Relaxed structures: Tl2MnSnCl6

In Tl2MnSnCl6, one Mn atom in 4 was replaced by Cr, Ga or In. All runs used one cell of 40 atoms, in which the atoms and the lattice relaxed.

Tl2MnSnCl6 (R-3), spin-polarized, not the ground state, relaxed in r2SCAN+rVV10:
{"group": "R-3", "cell": {"a": 7.475, "c": 17.181}, "sites": [["Cl", "18f", 0.0273, 0.4386, 0.7497], ["Mn", "3a", 0, 0, 0], ["Sn", "3b", 0, 0, 0.5], ["Tl", "6c", 0, 0, 0.2398]]}

Cr substituting for Mn in Tl2MnSnCl6 (R-3), 1 in 4, spin-polarized, not the ground state, relaxed in r2SCAN:
{"group": "R-3", "cell": {"a": 14.908, "c": 17.603}, "sites": [["Cl", "18f", 0.0034, 0.2165, 0.2614], ["Cl", "18f", 0.0217, 0.7289, 0.2419], ["Cl", "18f", 0.0439, 0.8638, 0.4156], ["Cl", "18f", 0.0582, 0.155, 0.92], ["Cr", "3a", 0, 0, 0], ["Mn", "9e", 0, 0.5, 0], ["Sn", "3b", 0, 0, 0.5], ["Sn", "9d", 0, 0.5, 0.5], ["Tl", "6c", 0, 0, 0.2402], ["Tl", "18f", 0.0095, 0.5016, 0.7598]]}

Cr substituting for Mn in Tl2MnSnCl6 (R-3), 1 in 4, spin-polarized, not the ground state, relaxed in PBEsol:
{"group": "R-3", "cell": {"a": 14.784, "c": 17.309}, "sites": [["Cl", "18f", 0.0116, 0.2182, 0.2541], ["Cl", "18f", 0.017, 0.7223, 0.2479], ["Cl", "18f", 0.0495, 0.1527, 0.9198], ["Cl", "18f", 0.0496, 0.8671, 0.417], ["Cr", "3a", 0, 0, 0], ["Mn", "9e", 0, 0.5, 0], ["Sn", "3b", 0, 0, 0.5], ["Sn", "9d", 0, 0.5, 0.5], ["Tl", "6c", 0, 0, 0.231], ["Tl", "18f", 0.0061, 0.5028, 0.7679]]}

Ga substituting for Mn in Tl2MnSnCl6 (R-3), 1 in 4, spin-polarized, not the ground state, relaxed in r2SCAN:
{"group": "R-3", "cell": {"a": 14.983, "c": 17.625}, "sites": [["Cl", "18f", 0.0094, 0.2186, 0.2556], ["Cl", "18f", 0.0183, 0.7241, 0.2459], ["Cl", "18f", 0.0478, 0.8679, 0.4157], ["Cl", "18f", 0.0557, 0.1573, 0.9182], ["Ga", "3a", 0, 0, 0], ["Mn", "9e", 0, 0.5, 0], ["Sn", "3b", 0, 0, 0.5], ["Sn", "9d", 0, 0.5, 0.5], ["Tl", "6c", 0, 0, 0.2399], ["Tl", "18f", 0.0069, 0.5025, 0.765]]}

Ga substituting for Mn in Tl2MnSnCl6 (R-3), 1 in 4, spin-polarized, not the ground state, relaxed in PBEsol:
{"group": "R-3", "cell": {"a": 14.829, "c": 17.443}, "sites": [["Cl", "18f", 0.0138, 0.2194, 0.2521], ["Cl", "18f", 0.016, 0.7208, 0.2496], ["Cl", "18f", 0.0489, 0.1565, 0.9172], ["Cl", "18f", 0.0518, 0.8702, 0.4163], ["Ga", "3a", 0, 0, 0], ["Mn", "9e", 0, 0.5, 0], ["Sn", "3b", 0, 0, 0.5], ["Sn", "9d", 0, 0.5, 0.5], ["Tl", "6c", 0, 0, 0.2316], ["Tl", "18f", 0.0031, 0.5019, 0.7713]]}

In substituting for Mn in Tl2MnSnCl6 (R-3), 1 in 4, spin-polarized, not the ground state, relaxed in r2SCAN:
{"group": "R-3", "cell": {"a": 14.879, "c": 18.082}, "sites": [["Cl", "18f", 0.0121, 0.2865, 0.7235], ["Cl", "18f", 0.0263, 0.1583, 0.9119], ["Cl", "18f", 0.0285, 0.2325, 0.2359], ["Cl", "18f", 0.0885, 0.9098, 0.4149], ["In", "3a", 0, 0, 0], ["Mn", "9e", 0, 0.5, 0], ["Sn", "3b", 0, 0, 0.5], ["Sn", "9d", 0, 0.5, 0.5], ["Tl", "6c", 0, 0, 0.2326], ["Tl", "18f", 0.0209, 0.5174, 0.2463]]}

In substituting for Mn in Tl2MnSnCl6 (R-3), 1 in 4, spin-polarized, not the ground state, relaxed in PBEsol:
{"group": "R-3", "cell": {"a": 14.9, "c": 17.627}, "sites": [["Cl", "18f", 0.0119, 0.7171, 0.255], ["Cl", "18f", 0.019, 0.2233, 0.2468], ["Cl", "18f", 0.0349, 0.1582, 0.9115], ["Cl", "18f", 0.0584, 0.8799, 0.4137], ["In", "3a", 0, 0, 0], ["Mn", "9e", 0, 0.5, 0], ["Sn", "3b", 0, 0, 0.5], ["Sn", "9d", 0, 0.5, 0.5], ["Tl", "6c", 0, 0, 0.2351], ["Tl", "18f", 0.007, 0.503, 0.2256]]}

In substituting for Mn in Tl2MnSnCl6 (R-3), 1 in 4, spin-polarized, not the ground state, relaxed in r2SCAN+rVV10:
{"group": "R-3", "cell": {"a": 14.77, "c": 17.872}, "sites": [["Cl", "18f", 0.012, 0.2886, 0.7234], ["Cl", "18f", 0.0241, 0.1579, 0.9117], ["Cl", "18f", 0.0295, 0.2322, 0.2348], ["Cl", "18f", 0.087, 0.9095, 0.4136], ["In", "3a", 0, 0, 0], ["Mn", "9e", 0, 0.5, 0], ["Sn", "3b", 0, 0, 0.5], ["Sn", "9d", 0, 0.5, 0.5], ["Tl", "6c", 0, 0, 0.2362], ["Tl", "18f", 0.022, 0.5162, 0.2463]]}
